Relaxed structures from a DFT study of interstitial Zn in Sc2O3 (Ia-3)

They can include metastable forms and reference structures, such as a clean host or a free molecule. Learned potentials proposed many of the starting structures, and made any amorphous part.

A periodic cell (O48Sc32Zn, charge +2), relaxed in r2SCAN:
81
Lattice="0 0 -9.8336 0 9.8336 0 9.8336 0 0" pbc="T T T"
O 3.388 1.289 -8.864
O 6.309 3.619 -8.903
O 1.392 6.194 -8.889
O 8.383 8.491 -8.896
Zn 1.218 1.217 -8.622
O 8.979 1.33 -8.575
O 0.974 3.388 -8.552
O 5.86 6.301 -8.551
O 3.634 3.991 -8.495
O 3.981 8.421 -8.529
O 1.266 8.977 -8.508
O 6.194 0.949 -8.449
O 8.553 5.822 -8.441
Sc 4.903 2.466 -7.722
Sc 9.825 7.353 -7.727
Sc 2.116 4.901 -7.375
Sc 7.001 4.917 -7.383
Sc 7.719 9.825 -7.374
Sc 2.929 9.707 -7.264
Sc 4.947 7.335 -7.018
Sc 9.706 2.575 -6.911
O 1.288 0.976 -6.451
O 8.491 4.036 -6.263
O 3.622 5.828 -6.329
O 6.212 8.889 -6.32
O 3.992 1.346 -6.206
O 5.83 3.511 -6.217
O 0.937 6.308 -6.219
O 8.903 8.451 -6.223
O 8.421 1.308 -5.859
O 6.311 6.198 -5.86
O 1.345 3.632 -5.848
O 3.577 8.491 -5.804
Sc 2.465 2.117 -4.936
Sc 7.337 2.82 -4.893
Sc 4.915 4.913 -4.927
Sc 9.822 4.942 -4.894
Sc 2.458 7 -4.923
Sc 7.375 7.723 -4.927
Sc 4.946 9.822 -4.897
Sc 9.823 9.826 -4.928
O 6.302 1.287 -3.979
O 3.513 3.623 -4.011
O 8.426 6.206 -3.98
O 1.399 8.551 -4.016
O 0.95 1.391 -3.645
O 8.891 3.519 -3.628
O 3.981 6.308 -3.64
O 5.86 8.425 -3.633
O 3.621 0.937 -3.53
O 6.2 3.98 -3.53
O 1.29 5.859 -3.539
O 8.549 8.906 -3.536
Sc 9.824 7.348 -2.861
Sc 4.92 2.457 -2.839
Sc 2.82 4.945 -2.503
Sc 7.726 4.913 -2.465
Sc 2.112 9.826 -2.486
Sc 6.981 9.823 -2.491
Sc 9.825 2.466 -2.121
Sc 4.914 7.374 -2.115
O 8.492 0.944 -1.456
O 1.308 3.981 -1.419
O 6.207 5.859 -1.414
O 3.616 8.902 -1.39
O 5.823 1.397 -1.287
O 4.035 3.576 -1.349
O 8.909 6.304 -1.29
O 0.944 8.383 -1.348
O 1.329 1.264 -0.861
O 8.45 3.616 -0.938
O 3.52 6.212 -0.95
O 6.304 8.548 -0.933
Sc 9.594 9.593 -0.244
Sc 2.573 2.929 -0.133
Sc 7.354 2.112 -0.015
Sc 4.944 4.946 -0.018
Sc 9.826 4.91 -0.017
Sc 7.349 6.979 -0.015
Sc 2.467 7.718 -0.013
Sc 4.91 9.821 -0.013

A periodic cell (O48Sc32Zn), relaxed in r2SCAN:
81
Lattice="0 0 -9.8336 0 9.8336 0 9.8336 0 0" pbc="T T T"
Sc 2.476 7.753 -9.826
Sc 2.481 2.886 -9.743
O 3.742 1.34 -9.006
O 6.332 3.644 -8.907
O 1.404 6.279 -8.882
O 8.348 8.486 -8.881
Zn 1.12 1.131 -8.715
O 8.932 1.299 -8.645
O 0.832 3.741 -8.499
O 5.826 6.308 -8.542
O 3.969 8.47 -8.529
O 1.198 8.936 -8.54
O 6.278 0.954 -8.438
O 3.622 4.011 -8.421
O 8.533 5.879 -8.442
Sc 4.97 2.474 -7.749
Sc 9.823 7.387 -7.715
Sc 7.753 0.015 -7.364
Sc 2.888 0.1 -7.36
Sc 7.038 4.926 -7.367
Sc 2.089 4.965 -7.365
Sc 4.908 7.387 -7.016
Sc 0.096 2.482 -6.949
O 8.548 4.009 -6.296
O 3.628 5.871 -6.299
O 6.214 8.907 -6.322
O 4.011 1.423 -6.217
O 5.872 3.541 -6.209
O 0.934 6.33 -6.195
O 8.896 8.449 -6.188
O 1.34 0.834 -6.098
O 8.472 1.31 -5.869
O 6.306 6.215 -5.86
O 1.422 3.62 -5.826
O 3.542 8.548 -5.831
Sc 4.917 0.003 -4.932
Sc 9.831 0.002 -4.859
Sc 2.476 2.089 -4.87
Sc 7.387 2.82 -4.931
Sc 0.003 4.908 -4.921
Sc 4.918 4.917 -4.923
Sc 2.474 7.038 -4.913
Sc 7.368 7.719 -4.929
O 6.308 1.296 -4.014
O 3.543 3.63 -3.966
O 8.432 6.183 -4.008
O 1.396 8.53 -3.961
O 5.833 8.433 -3.658
O 0.956 1.402 -3.56
O 8.907 3.517 -3.627
O 3.981 6.304 -3.623
O 3.644 0.933 -3.506
O 6.218 3.98 -3.534
O 1.299 5.825 -3.534
O 8.529 8.856 -3.487
Sc 0 7.315 -2.87
Sc 4.93 2.47 -2.801
Sc 6.97 0 -2.523
Sc 2.82 4.908 -2.452
Sc 7.723 4.912 -2.47
Sc 2.124 9.821 -2.452
Sc 0.013 2.477 -2.089
Sc 4.913 7.368 -2.12
O 8.486 0.957 -1.492
O 1.311 3.968 -1.367
O 6.185 5.834 -1.408
O 0.958 8.344 -1.356
O 3.651 8.894 -1.391
O 5.88 1.393 -1.305
O 4.009 3.54 -1.292
O 8.859 6.352 -1.31
O 6.354 8.527 -0.982
O 1.297 1.195 -0.907
O 8.449 3.651 -0.944
O 3.518 6.215 -0.933
Sc 9.525 9.519 -0.318
Sc 7.389 2.126 -0.017
Sc 4.91 4.918 -0.004
Sc 0.003 4.979 -0.008
Sc 7.32 6.969 -0.005
Sc 4.979 9.829 -0.004

A periodic cell (O48Sc32Zn, charge -2), relaxed in r2SCAN:
81
Lattice="0 0 -9.8336 0 9.8336 0 9.8336 0 0" pbc="T T T"
Sc 9.762 0.115 -9.83
Sc 7.349 7.03 -9.821
Sc 2.463 7.722 -9.83
Sc 2.29 2.655 -9.64
O 3.662 1.266 -8.983
O 6.247 3.669 -8.92
O 1.383 6.197 -8.928
O 8.412 8.559 -8.929
O 8.602 1.71 -8.669
O 0.814 3.686 -8.561
O 4.11 8.38 -8.586
O 6.185 0.925 -8.474
O 5.833 6.287 -8.546
O 3.558 3.935 -8.422
O 8.514 5.87 -8.447
O 1.499 8.678 -8.303
Sc 4.942 2.453 -7.764
Sc 9.813 7.407 -7.704
Zn 0.774 0.507 -7.564
Sc 7.808 0.066 -7.388
Sc 2.059 4.919 -7.384
Sc 6.974 4.947 -7.386
Sc 3.13 9.802 -7.384
Sc 9.597 2.64 -7.179
Sc 4.961 7.355 -6.997
O 8.455 4.115 -6.25
O 3.605 5.819 -6.317
O 6.236 8.898 -6.312
O 4.098 1.405 -6.21
O 5.829 3.543 -6.223
O 0.938 6.289 -6.194
O 8.83 8.312 -6.131
O 1.703 0.38 -5.878
O 1.309 3.533 -5.895
O 8.368 1.365 -5.801
O 6.281 6.189 -5.83
O 3.663 8.448 -5.789
Sc 2.436 2.041 -4.944
Sc 7.336 2.843 -4.905
Sc 4.864 4.893 -4.925
Sc 9.83 4.909 -4.897
Sc 2.454 7.03 -4.908
Sc 7.359 7.702 -4.901
Sc 4.957 9.821 -4.901
Sc 9.806 9.814 -4.938
O 6.297 1.299 -3.963
O 3.474 3.608 -3.994
O 8.438 6.202 -3.963
O 1.381 8.476 -3.888
O 0.888 1.413 -3.642
O 8.857 3.545 -3.633
O 3.956 6.281 -3.623
O 5.839 8.432 -3.616
O 3.608 0.923 -3.528
O 6.151 3.983 -3.509
O 1.274 5.822 -3.503
O 8.534 8.867 -3.49
Sc 4.854 2.449 -2.812
Sc 9.825 7.384 -2.78
Sc 7.673 4.951 -2.474
Sc 2.08 9.823 -2.464
Sc 7.024 9.827 -2.481
Sc 2.78 4.86 -2.431
Sc 9.81 2.488 -2.138
Sc 4.892 7.358 -2.119
O 8.507 0.995 -1.445
O 5.798 1.348 -1.356
O 1.262 3.959 -1.37
O 6.153 5.847 -1.386
O 3.613 8.868 -1.418
O 3.962 3.503 -1.284
O 8.835 6.353 -1.295
O 0.905 8.461 -1.222
O 1.358 1.288 -1.02
O 8.385 3.695 -1
O 3.484 6.188 -0.953
O 6.329 8.522 -0.988
Sc 7.246 2.207 -0.121
Sc 4.826 4.897 -0.006
Sc 9.812 4.981 -0.046
Sc 4.969 9.806 -0.037

A periodic cell (O48Sc32Zn, charge -1, atomic moments summing to 0.7 μB), relaxed in r2SCAN:
81
Lattice="0 0 -9.8336 0 9.8336 0 9.8336 0 0" pbc="T T T"
Sc 7.35 7.03 -9.821
Sc 2.456 7.717 -9.819
Sc 2.353 2.71 -9.728
O 3.616 1.262 -8.962
O 6.238 3.664 -8.917
O 1.376 6.191 -8.917
O 8.435 8.564 -8.908
O 8.57 1.703 -8.655
O 0.849 3.653 -8.594
O 4.086 8.376 -8.572
O 6.158 0.917 -8.467
O 5.836 6.291 -8.548
O 3.569 3.942 -8.431
O 8.517 5.852 -8.446
O 1.456 8.695 -8.299
Sc 4.925 2.448 -7.754
Sc 9.816 7.355 -7.699
Zn 0.77 0.546 -7.588
Sc 7.771 0.074 -7.393
Sc 2.076 4.906 -7.38
Sc 6.962 4.941 -7.385
Sc 3.119 9.771 -7.355
Sc 9.566 2.702 -7.217
Sc 4.962 7.346 -6.994
O 3.61 5.82 -6.315
O 6.246 8.902 -6.314
O 4.078 1.392 -6.201
O 5.832 3.533 -6.219
O 8.445 4.122 -6.236
O 0.935 6.276 -6.191
O 8.881 8.39 -6.157
O 1.659 0.395 -5.896
O 1.306 3.528 -5.915
O 8.439 1.368 -5.833
O 6.289 6.196 -5.833
O 3.662 8.45 -5.786
Sc 2.432 2.046 -4.935
Sc 7.344 2.832 -4.9
Sc 0.004 4.901 -4.886
Sc 4.874 4.893 -4.922
Sc 2.453 7.028 -4.907
Sc 7.383 7.712 -4.919
Sc 4.961 9.817 -4.893
Sc 9.81 9.825 -4.868
O 6.31 1.289 -3.972
O 3.478 3.609 -3.996
O 8.445 6.206 -3.97
O 1.387 8.487 -3.882
O 0.904 1.415 -3.616
O 8.86 3.537 -3.63
O 3.959 6.282 -3.625
O 5.857 8.42 -3.621
O 3.615 0.919 -3.527
O 6.158 3.977 -3.51
O 1.281 5.826 -3.505
O 8.536 8.869 -3.486
Sc 4.861 2.448 -2.818
Sc 9.831 7.373 -2.784
Sc 7.677 4.95 -2.477
Sc 7.013 9.819 -2.474
Sc 2.787 4.874 -2.444
Sc 2.094 9.822 -2.448
Sc 9.806 2.491 -2.125
Sc 4.894 7.356 -2.119
O 8.498 0.991 -1.448
O 5.783 1.345 -1.355
O 1.265 3.966 -1.389
O 6.159 5.849 -1.385
O 3.611 8.862 -1.408
O 3.941 3.491 -1.277
O 8.839 6.353 -1.294
O 0.903 8.458 -1.225
O 1.353 1.286 -0.99
O 8.387 3.693 -0.994
O 6.324 8.523 -0.972
O 3.483 6.19 -0.95
Sc 7.233 2.211 -0.126
Sc 9.813 4.976 -0.058
Sc 9.741 0.085 -0.043
Sc 4.838 4.908 -0.005
Sc 4.946 9.806 -0.032

A periodic cell (O48Sc32Zn, charge +1, atomic moments summing to 0.8 μB), relaxed in r2SCAN:
81
Lattice="0 0 -9.8336 0 9.8336 0 9.8336 0 0" pbc="T T T"
Sc 2.483 7.74 -9.831
O 3.63 1.309 -8.959
O 6.326 3.635 -8.903
O 1.399 6.259 -8.879
O 8.366 8.492 -8.88
Zn 1.136 1.138 -8.702
O 8.967 1.319 -8.605
O 0.881 3.627 -8.531
O 5.843 6.304 -8.542
O 3.982 8.448 -8.527
O 1.234 8.967 -8.52
O 6.259 0.958 -8.442
O 3.627 4 -8.447
O 8.546 5.861 -8.436
Sc 4.948 2.47 -7.736
Sc 9.825 7.38 -7.711
Sc 7.741 0.008 -7.358
Sc 2.102 4.945 -7.37
Sc 7.026 4.925 -7.37
Sc 2.912 0.004 -7.317
Sc 4.929 7.365 -7.016
Sc 0.002 2.524 -6.925
O 8.536 4.011 -6.287
O 3.629 5.86 -6.309
O 6.216 8.902 -6.317
O 1.307 0.881 -6.21
O 3.999 1.394 -6.212
O 5.861 3.531 -6.209
O 0.937 6.324 -6.203
O 8.902 8.454 -6.193
O 8.449 1.311 -5.858
O 6.313 6.21 -5.856
O 1.394 3.626 -5.839
O 3.552 8.536 -5.83
Sc 4.932 0.002 -4.915
Sc 9.832 0.001 -4.876
Sc 2.469 2.102 -4.891
Sc 7.367 2.823 -4.91
Sc 0.002 4.924 -4.908
Sc 4.918 4.917 -4.923
Sc 2.471 7.025 -4.916
Sc 7.374 7.722 -4.923
O 6.303 1.297 -3.997
O 3.532 3.63 -3.98
O 8.436 6.194 -3.995
O 1.405 8.543 -3.977
O 0.959 1.397 -3.579
O 8.903 3.522 -3.624
O 3.985 6.311 -3.629
O 5.845 8.436 -3.646
O 3.637 0.937 -3.514
O 6.212 3.984 -3.527
O 1.298 5.842 -3.537
O 8.538 8.877 -3.494
Sc 0.001 7.331 -2.865
Sc 4.927 2.47 -2.813
Sc 6.975 0.001 -2.508
Sc 2.822 4.928 -2.474
Sc 7.725 4.918 -2.466
Sc 2.127 9.826 -2.459
Sc 0.008 2.482 -2.099
Sc 4.919 7.373 -2.117
O 8.493 0.958 -1.475
O 1.312 3.98 -1.391
O 6.195 5.845 -1.403
O 3.645 8.9 -1.387
O 5.862 1.403 -1.294
O 4.011 3.552 -1.304
O 8.88 6.345 -1.301
O 0.959 8.364 -1.347
O 6.346 8.537 -0.962
O 1.318 1.232 -0.872
O 8.453 3.646 -0.939
O 3.523 6.216 -0.937
Sc 9.534 9.533 -0.305
Sc 7.382 2.127 -0.015
Sc 2.523 2.912 -0.004
Sc 4.926 4.932 -0.004
Sc 0.002 4.959 -0.008
Sc 7.334 6.974 -0.005
Sc 4.961 9.83 -0.005

A periodic cell (O48Sc32Zn, charge +2), relaxed in r2SCAN:
81
Lattice="0 0 -9.8336 0 9.8336 0 9.8336 0 0" pbc="T T T"
Sc 0.019 4.904 -9.818
O 3.523 1.292 -8.903
O 6.286 3.626 -8.927
O 1.425 6.204 -8.886
O 8.36 8.546 -8.819
O 3.95 8.435 -8.553
O 8.889 1.425 -8.546
O 0.947 3.521 -8.535
O 3.635 4 -8.451
O 5.933 6.387 -8.54
O 1.288 8.925 -8.463
O 6.196 0.966 -8.436
O 8.542 5.932 -8.357
Sc 4.881 2.459 -7.735
Sc 0.171 7.39 -7.721
Sc 2.798 0.028 -7.385
Sc 7.722 0.171 -7.36
Sc 7.027 4.741 -7.392
Sc 2.116 4.887 -7.364
Zn 7.378 7.372 -7.372
Sc 0.034 2.456 -7.013
Sc 4.746 7.357 -7.029
O 6.207 8.815 -6.393
O 1.28 0.914 -6.299
O 8.552 3.948 -6.313
O 3.628 5.822 -6.287
O 3.968 1.393 -6.214
O 5.861 3.49 -6.203
O 0.965 6.313 -6.196
O 8.818 8.36 -6.206
O 6.391 6.203 -5.929
O 3.492 8.545 -5.864
O 8.463 1.286 -5.822
O 1.393 3.623 -5.846
Sc 4.896 0.01 -4.931
Sc 2.453 2.104 -4.91
Sc 7.386 2.798 -4.888
Sc 0.001 4.913 -4.913
Sc 4.933 4.898 -4.907
Sc 2.459 7.012 -4.882
Sc 0.011 9.816 -4.895
Sc 7.359 7.72 -4.744
O 6.3 1.28 -4
O 3.538 3.626 -3.986
O 1.396 8.533 -3.967
O 8.435 6.195 -3.949
O 0.929 1.377 -3.625
O 8.903 3.521 -3.624
O 4.001 6.299 -3.635
O 5.823 8.463 -3.629
O 3.626 0.928 -3.538
O 6.214 3.967 -3.521
O 1.292 5.845 -3.524
O 8.544 8.887 -3.49
Sc 4.912 2.453 -2.812
Sc 0.026 7.363 -2.8
Sc 2.104 0.005 -2.455
Sc 7.013 0.034 -2.458
Sc 2.81 4.91 -2.463
Sc 7.737 4.882 -2.456
Sc 0.005 2.462 -2.104
Sc 4.889 7.386 -2.117
O 8.536 0.948 -1.395
O 1.29 3.987 -1.377
O 6.204 5.862 -1.424
O 3.624 8.903 -1.393
O 5.845 1.393 -1.292
O 3.986 3.538 -1.29
O 8.928 6.287 -1.286
O 0.915 8.448 -1.281
O 6.314 8.552 -0.965
O 1.378 1.288 -0.929
O 8.45 3.635 -0.915
O 3.522 6.214 -0.949
Sc 7.393 7.027 -0.168
Sc 4.913 0.002 -0.004
Sc 9.818 0.019 -0.01
Sc 7.365 2.116 -0.028
Sc 2.461 2.811 -0.005
Sc 4.906 4.931 -0.019
Sc 2.458 7.736 -0.035

A periodic cell (O48Sc32Zn, charge -1, atomic moments summing to 0.7 μB), relaxed in r2SCAN:
81
Lattice="0 0 -9.8336 0 9.8336 0 9.8336 0 0" pbc="T T T"
Sc 4.89 0.007 -9.803
Sc 2.449 2.798 -9.818
Sc 4.902 4.923 -9.794
O 8.42 8.615 -9.009
O 3.522 1.296 -8.916
O 6.293 3.627 -8.881
O 1.414 6.256 -8.891
O 1.345 9.099 -8.735
O 8.864 1.419 -8.581
O 0.921 3.54 -8.554
O 8.528 5.867 -8.494
O 5.856 6.302 -8.532
O 3.958 8.413 -8.519
O 6.184 0.942 -8.435
O 3.596 3.989 -8.413
Sc 0.085 7.584 -8.025
Sc 4.871 2.425 -7.722
Sc 2.074 4.913 -7.401
Sc 7.064 4.922 -7.363
Sc 7.691 9.831 -7.4
Sc 2.688 9.649 -7.263
Sc 9.804 2.445 -7.052
Sc 4.92 7.374 -7.009
O 1.297 1.051 -6.351
O 1.37 8.226 -6.41
O 8.528 3.906 -6.265
O 3.52 5.88 -6.301
O 8.709 8.31 -6.326
O 6.207 8.906 -6.317
O 3.961 1.354 -6.21
O 5.83 3.5 -6.21
O 8.457 1.207 -5.888
O 1.412 3.667 -5.857
O 6.262 6.18 -5.858
Zn 0.06 6.825 -5.747
O 3.737 8.521 -5.727
Sc 0.163 9.631 -5.079
Sc 4.963 0.037 -4.921
Sc 2.472 2.105 -4.925
Sc 7.344 2.741 -4.946
Sc 4.878 4.896 -4.927
Sc 2.496 7.139 -4.889
Sc 7.304 7.691 -4.88
Sc 0.037 4.652 -4.721
O 3.503 3.623 -3.967
O 6.331 1.282 -3.942
O 8.312 6.103 -3.911
O 1.53 8.58 -3.817
O 0.951 1.4 -3.676
O 8.775 3.403 -3.57
O 4.026 6.291 -3.609
O 5.857 8.447 -3.609
O 8.561 8.871 -3.589
O 3.649 0.965 -3.519
O 6.156 3.96 -3.535
O 1.318 5.78 -3.479
Sc -0.001 7.346 -2.867
Sc 4.914 2.453 -2.786
Sc 7.045 9.813 -2.473
Sc 2.129 0.054 -2.447
Sc 2.835 4.916 -2.444
Sc 7.656 4.881 -2.429
Sc 0.006 2.442 -2.118
Sc 4.923 7.376 -2.104
O 8.518 0.985 -1.459
O 1.285 3.98 -1.402
O 6.177 5.838 -1.367
O 3.642 8.91 -1.399
O 5.846 1.38 -1.278
O 3.984 3.517 -1.26
O 8.877 6.304 -1.298
O 0.9 8.433 -1.325
O 1.379 1.333 -0.974
O 8.442 3.627 -0.907
O 3.53 6.213 -0.933
O 6.3 8.539 -0.942
Sc 9.802 0.059 -0.124
Sc 2.474 7.772 -0.076
Sc 7.351 2.124 -0.004
Sc 9.814 4.927 -0.018
Sc 7.365 7.013 -0.013

A periodic cell (O96Sc64Zn, charge +2), relaxed in r2SCAN:
161
Lattice="-9.8336 -9.8336 0 -9.8336 0 -9.8336 0 -9.8336 -9.8336" pbc="T T T"
O -11.278 -11.164 -18.719
Zn -18.443 -18.442 -18.442
O -13.813 -13.36 -18.376
O -16.036 -15.675 -18.309
Sc -12.642 -14.756 -17.201
Sc -11.943 -9.839 -17.196
Sc -14.752 -12.291 -16.859
Sc -9.957 -7.256 -16.726
O -8.54 -8.861 -16.277
O -16.041 -13.826 -16.15
O -13.457 -10.77 -16.145
O -15.676 -18.309 -16.034
O -13.828 -16.15 -16.04
O -10.766 -11.214 -16.047
O -18.31 -16.034 -15.675
O -13.357 -13.462 -15.691
O -11.242 -8.521 -15.686
Sc -12.292 -16.859 -14.751
Sc -17.202 -12.64 -14.756
Sc -14.743 -14.742 -14.742
Sc -12.299 -11.942 -14.747
Sc -9.842 -9.843 -14.749
Sc -7.363 -7.717 -14.75
O -13.361 -18.376 -13.812
O -16.151 -16.04 -13.826
O -11.23 -13.457 -13.808
O -8.445 -11.118 -13.835
O -13.361 -8.546 -13.81
O -10.771 -16.145 -13.456
O -15.692 -13.356 -13.461
O -13.81 -11.23 -13.457
O -8.892 -8.438 -13.506
O -10.777 -6.308 -13.46
O -13.462 -15.691 -13.357
O -18.377 -13.812 -13.36
O -8.547 -13.81 -13.36
O -11.116 -10.761 -13.369
O -6.206 -8.89 -13.36
Sc -14.757 -17.201 -12.64
Sc -9.835 -12.291 -12.645
Sc -16.859 -14.751 -12.291
Sc -11.943 -14.747 -12.298
Sc -12.645 -9.834 -12.292
Sc -7.723 -9.835 -12.296
Sc -2.849 -9.84 -12.318
Sc -11.943 -4.92 -12.286
Sc -9.84 -17.196 -11.941
Sc -14.748 -12.298 -11.942
Sc -4.921 -12.286 -11.942
Sc -9.836 -7.377 -11.949
O -11.165 -18.719 -11.276
O -8.522 -15.686 -11.24
O -13.458 -13.809 -11.229
O -18.721 -11.277 -11.165
O -16.048 -10.764 -11.215
O -6.203 -10.771 -11.228
O -11.131 -8.893 -11.23
O -8.549 -5.855 -11.232
O -10.761 -13.368 -11.115
O -8.895 -11.23 -11.13
O -13.836 -8.445 -11.118
O -3.984 -8.434 -11.118
O -5.86 -6.304 -11.128
O -10.773 -3.511 -11.124
O -11.215 -16.047 -10.765
O -16.146 -13.456 -10.769
O -6.309 -13.459 -10.776
O -13.37 -11.115 -10.761
O -3.512 -11.124 -10.773
O -8.445 -8.549 -10.789
O -11.228 -6.202 -10.771
Sc -7.257 -16.726 -9.956
Sc -9.844 -14.749 -9.842
Sc -4.887 -14.719 -9.833
Sc -12.292 -12.645 -9.833
Sc -17.197 -11.941 -9.839
Sc -7.378 -11.948 -9.835
Sc -14.75 -9.842 -9.843
Sc -9.838 -9.837 -9.837
Sc -4.919 -9.838 -9.83
Sc -12.297 -7.722 -9.835
Sc -2.477 -7.719 -9.844
Sc -7.378 -7.03 -9.84
Sc -9.831 -4.918 -9.839
Sc -4.923 -4.92 -9.842
Sc -12.319 -2.849 -9.84
O -8.439 -13.506 -8.891
O -11.232 -11.13 -8.893
O -16.278 -8.538 -8.86
O -6.307 -8.55 -8.894
O -13.361 -6.205 -8.891
O -3.521 -6.209 -8.902
O -8.447 -3.592 -8.887
O -0.842 -8.498 -8.563
O -8.896 -6.306 -8.55
O -8.862 -16.277 -8.538
O -13.812 -13.361 -8.546
O -15.688 -11.241 -8.522
O -5.856 -11.231 -8.548
O -10.79 -8.444 -8.548
O -8.565 -0.842 -8.498
O -11.119 -13.835 -8.444
O -8.549 -10.789 -8.444
O -13.508 -8.891 -8.437
O -3.594 -8.887 -8.445
O -6.206 -5.857 -8.445
O -11.12 -3.983 -8.434
Sc -9.836 -12.296 -7.721
Sc -14.752 -7.362 -7.717
Sc -4.923 -7.379 -7.727
Sc -9.845 -2.475 -7.718
Sc -7.718 -14.75 -7.362
Sc -11.95 -9.835 -7.377
Sc -7.032 -9.839 -7.377
Sc -7.728 -4.922 -7.379
Sc -2.836 -4.908 -7.385
Sc -16.727 -9.955 -7.256
Sc -9.841 -7.377 -7.03
Sc -4.887 -2.496 -7.007
O -13.461 -10.776 -6.308
O -8.551 -8.894 -6.306
O -11.129 -5.858 -6.305
O -1.334 -5.791 -6.266
O -6.209 -3.988 -6.31
O -8.892 -13.36 -6.205
O -10.772 -11.227 -6.202
O -5.858 -8.444 -6.204
O -3.99 -6.311 -6.207
O -8.903 -3.52 -6.209
O -6.306 -11.128 -5.859
O -11.233 -8.548 -5.854
O -8.446 -6.205 -5.857
O -3.523 -3.632 -5.853
O -6.267 -1.333 -5.791
Sc -12.288 -11.942 -4.92
Sc -9.84 -9.83 -4.918
Sc -4.921 -9.842 -4.922
Sc -7.38 -7.726 -4.921
Sc -2.497 -7.007 -4.885
Sc -9.843 -4.922 -4.92
Sc -4.923 -4.922 -4.922
Sc -0.001 -4.886 -4.885
Sc -7.386 -2.834 -4.908
Sc -4.887 0 -4.886
O -8.435 -11.118 -3.984
O -6.312 -6.207 -3.988
O -1.401 -3.63 -3.976
O -8.888 -8.446 -3.592
O -5.853 -3.522 -3.631
O -3.978 -1.4 -3.63
O -11.125 -10.772 -3.511
O -6.21 -8.902 -3.52
O -3.633 -5.853 -3.522
Sc -9.841 -12.318 -2.849
Sc -4.909 -7.385 -2.834
Sc -7.719 -9.844 -2.476
Sc -7.008 -4.885 -2.496
O -3.631 -3.977 -1.4
O -5.792 -6.265 -1.333
O -8.499 -8.564 -0.841
Sc -0.237 -0.237 -0.236
